Relaxed structures: Pb3MgHg2Te6

Hydrostatic pressure was applied to Pb3MgHg2Te6. The atoms and the lattice relaxed at each pressure.

Pb3MgHg2Te6 (Cmmm), at 2 GPa, relaxed in r2SCAN (VASP):
{"group": "Cmmm", "cell": {"a": 6.274, "b": 18.41, "c": 6.28}, "sites": [["Hg", "4i", 0, 0.3371, 0], ["Mg", "2c", 0, 0.5, 0.5], ["Pb", "2a", 0, 0, 0], ["Pb", "4j", 0, 0.1704, 0.5], ["Te", "2b", 0, 0.5, 0], ["Te", "2d", 0, 0, 0.5], ["Te", "4i", 0, 0.1733, 0], ["Te", "4j", 0, 0.3446, 0.5]]}

Pb3MgHg2Te6 (Cmmm), at 2 GPa, relaxed in PBEsol (VASP):
{"group": "Cmmm", "cell": {"a": 6.182, "b": 18.251, "c": 6.184}, "sites": [["Hg", "4i", 0, 0.3372, 0], ["Mg", "2c", 0, 0.5, 0.5], ["Pb", "2a", 0, 0, 0], ["Pb", "4j", 0, 0.1703, 0.5], ["Te", "2b", 0, 0.5, 0], ["Te", "2d", 0, 0, 0.5], ["Te", "4i", 0, 0.1733, 0], ["Te", "4j", 0, 0.3432, 0.5]]}

Pb3MgHg2Te6 (Cmmm), at 4 GPa, relaxed in r2SCAN (VASP):
{"group": "Cmmm", "cell": {"a": 6.193, "b": 18.236, "c": 6.203}, "sites": [["Hg", "4i", 0, 0.3369, 0], ["Mg", "2c", 0, 0.5, 0.5], ["Pb", "2a", 0, 0, 0], ["Pb", "4j", 0, 0.1707, 0.5], ["Te", "2b", 0, 0.5, 0], ["Te", "2d", 0, 0, 0.5], ["Te", "4i", 0, 0.1731, 0], ["Te", "4j", 0, 0.3443, 0.5]]}

Pb3MgHg2Te6 (Cmmm), at 4 GPa, relaxed in PBEsol (VASP):
{"group": "Cmmm", "cell": {"a": 6.108, "b": 18.085, "c": 6.112}, "sites": [["Hg", "4i", 0, 0.3371, 0], ["Mg", "2c", 0, 0.5, 0.5], ["Pb", "2a", 0, 0, 0], ["Pb", "4j", 0, 0.1706, 0.5], ["Te", "2b", 0, 0.5, 0], ["Te", "2d", 0, 0, 0.5], ["Te", "4i", 0, 0.1731, 0], ["Te", "4j", 0, 0.3431, 0.5]]}

Pb3MgHg2Te6 (Cmmm), at 8 GPa, relaxed in r2SCAN (VASP):
{"group": "Cmmm", "cell": {"a": 6.067, "b": 17.944, "c": 6.079}, "sites": [["Hg", "4i", 0, 0.3367, 0], ["Mg", "2c", 0, 0.5, 0.5], ["Pb", "2a", 0, 0, 0], ["Pb", "4j", 0, 0.1711, 0.5], ["Te", "2b", 0, 0.5, 0], ["Te", "2d", 0, 0, 0.5], ["Te", "4i", 0, 0.1727, 0], ["Te", "4j", 0, 0.3441, 0.5]]}

Pb3MgHg2Te6 (Cmmm), at 8 GPa, relaxed in PBEsol (VASP):
{"group": "Cmmm", "cell": {"a": 5.984, "b": 17.812, "c": 5.999}, "sites": [["Hg", "4i", 0, 0.3369, 0], ["Mg", "2c", 0, 0.5, 0.5], ["Pb", "2a", 0, 0, 0], ["Pb", "4j", 0, 0.171, 0.5], ["Te", "2b", 0, 0.5, 0], ["Te", "2d", 0, 0, 0.5], ["Te", "4i", 0, 0.1727, 0], ["Te", "4j", 0, 0.3432, 0.5]]}
